Relaxed structures: VP

Films of VP with (10-10) faces were cut to different thicknesses. Each has the bulk's composition, and bare surfaces. The in-plane lattice was held at the bulk's, and all atoms relaxed.

VP (P63/mmc), relaxed in PBEsol (GPAW):
{"group": "P6_3/mmc", "cell": {"a": 3.094, "c": 6.27}, "sites": [["P", "2c", "1/3", "2/3", 0.25], ["V", "2a", 0, 0, 0]]}

The (10-10) surface of VP (P63/mmc), 5.3 Å film, relaxed in PBEsol (GPAW):
8
Lattice="3.0939 0 0 0 6.2699 0 0 0 17.451" pbc="T T F"
P 0 1.567 6.413
V 1.547 0.129 7.509
V 1.547 3.006 7.509
P 0 4.702 8.114
P 1.547 1.567 9.337
V 0 3.264 9.942
V 0 6.141 9.942
P 1.547 4.702 11.038

The (10-10) surface of VP (P63/mmc), 8.0 Å film, relaxed in PBEsol (GPAW):
12
Lattice="3.0939 0 0 0 6.2699 0 0 0 20.1213" pbc="T T F"
P 0 1.567 6.471
V 1.547 0.074 7.471
V 1.547 3.061 7.471
P 0 4.702 8.205
P 1.547 1.567 9.2
V 0 0 10.061
V 0 3.135 10.061
P 1.547 4.702 10.921
P 0 1.567 11.916
V 1.547 3.209 12.65
V 1.547 6.196 12.65
P 0 4.702 13.65

The (10-10) surface of VP (P63/mmc), 10.7 Å film, relaxed in PBEsol (GPAW):
16
Lattice="3.0939 0 0 0 6.2699 0 0 0 22.7916" pbc="T T F"
P 0 1.567 6.473
V 1.547 0.075 7.465
V 1.547 3.06 7.465
P 0 4.702 8.201
P 1.547 1.567 9.203
V 0 3.157 10.063
V 0 6.248 10.063
P 1.547 4.702 10.964
P 0 1.567 11.828
V 1.547 0.022 12.728
V 1.547 3.113 12.728
P 0 4.702 13.589
P 1.547 1.567 14.591
V 0 3.21 15.327
V 0 6.195 15.327
P 1.547 4.702 16.318
